WCrO4 (Immm)

The starting structure is that of CrO2 (P4_2/mnm), with 1/2 of the Cr replaced by W in one ordered arrangement.

Structure relaxed by PBE in the program VASP.

Computing times, on virtual CPUs of a shared server
Method | k-points | One run
PBE (VASP) | 8×8×8 | 3.5 min on 6 CPUs
One run is the wall time to compute the 12-atom cell from scratch, at fixed geometry with those k-points, plus any analysis of its bands, orbitals and charges, which differs between methods.

Spin-orbit coupling is left out of the properties listed below, though the crystal holds W. Bulk WCrO4 was computed with one antiparallel order, which can lower its symmetry. At its relaxed geometry under PBE, the parallel order ends about 80 meV per magnetic atom higher, and no other order was tried.

The crystal is orthorhombic (Immm). Its primitive cell in extended XYZ format, in Å:
12
Lattice="-2.8923 3.3968 3.2764 2.8923 -3.3968 3.2764 2.8923 3.3968 -3.2764" pbc="T T T"
O 2.892 1.327 0
O 1.429 0 4.62
O 0 2.07 3.276
O 1.429 0 1.932
O 0 1.478 0
O 1.463 3.397 1.344
O 0 5.316 0
O 1.463 3.397 -1.344
Cr 0 0 3.276
Cr 0 3.397 0
W 1.343 0 0
W 4.442 0 0

Band gap (eV): PBE gives 0.50
Formation energy (eV/atom): PBE gives −2.046
Volume per atom (Å³): PBE gives 10.73

In PBE the gap is direct in this ordered cell; the valence edge is mainly W d and O p; the conduction edge is mainly W d and Cr d.

The machine-learned potential PET-OMat-S relaxes the crystal into a higher symmetry, or very nearly so.